Monoclinic In4Al2P3As3 from first principles

The starting structure is that of In2GaAs3 (I-4m2), with half of the As replaced by P and Ga replaced by Al in one ordered arrangement.

Method
PBEsol: plane-wave DFT, gave the structure
HSE06+D4: hybrid DFT, at the PBEsol geometry
PET-OMat-S: machine-learned potential, relaxed for itself

Computing times, on virtual CPUs of a shared Intel Xeon (Granite Rapids) server
Method | k-points | One run
PBEsol | 8×4×8 | 4.8 min on 2 CPUs
r2SCAN | 8×4×8 | 4.9 min on 2 CPUs
HSE06+D4 | 4×2×4 | 11 min on 2 CPUs
PET-OMat-S | n/a | under 1 s on 1 CPU
One run is the wall time to compute the 12-atom cell from scratch, at fixed geometry with those k-points, plus any analysis of its bands, orbitals and charges, which differs between methods.

The formation energy's elemental references include orthorhombic P.

Structure
data_In4Al2P3As3
_symmetry_space_group_name_H-M 'Cm'
_symmetry_Int_Tables_number 8
_cell_length_a 17.999
_cell_length_b 4.136
_cell_length_c 8.238
_cell_angle_alpha 90
_cell_angle_beta 103.23
_cell_angle_gamma 90
loop_
_atom_site_label
_atom_site_fract_x
_atom_site_fract_y
_atom_site_fract_z
Al1 0.0044 0 0.0009
Al2 0.0029 0 0.5028
P1 0.0746 0 0.2889
P2 0.7482 0 0.6239
P3 0.0759 0 0.7863
As1 0.7483 0 0.1244
As2 0.4263 0 0.4663
As3 0.4273 0 0.9604
In1 0.3381 0 0.1686
In2 0.6602 0 0.3353
In3 0.3329 0 0.6667
In4 0.661 0 0.8254

Al has 2 As at 2.47 and 2 P at 2.40 to 2.42 Å.

Properties
Method | Band gap (eV) | Formation energy (eV/atom) | Volume per atom (Å³) | Bulk modulus (GPa)
PBEsol | 0.69 | −0.288 | 24.87 | 67
HSE06+D4 | 1.56 | n/a | n/a | n/a
PET-OMat-S | n/a | −0.319 | 25.84 | 59

In PBEsol the gap is direct; the valence edge is mainly As p and P p; the conduction edge is mainly In s and P s.

Stability
At 0 K, PBEsol finds no imaginary vibration at the zone centre.